Relaxed structures: LaSiGeNbO8

In LaSiGeNbO8, every La atom was replaced by Al, Sc, Y or Lu. Each began in the structure of LaSiGeNbO8, and the atoms and the lattice relaxed within its symmetry.

LuSiGeNbO8 (I-4m2), held on the lattice of LaSiGeNbO8, relaxed in LDA:
{"group": "I-4m2", "cell": {"a": 6.86, "c": 6.056}, "sites": [["Ge", "2d", 0, 0.5, 0.75], ["Lu", "2c", 0, 0.5, 0.25], ["Nb", "2a", 0, 0, 0], ["O", "8i", 0, 0.1714, 0.3097], ["O", "8i", 0, 0.3022, 0.9374], ["Si", "2b", 0, 0, 0.5]]}
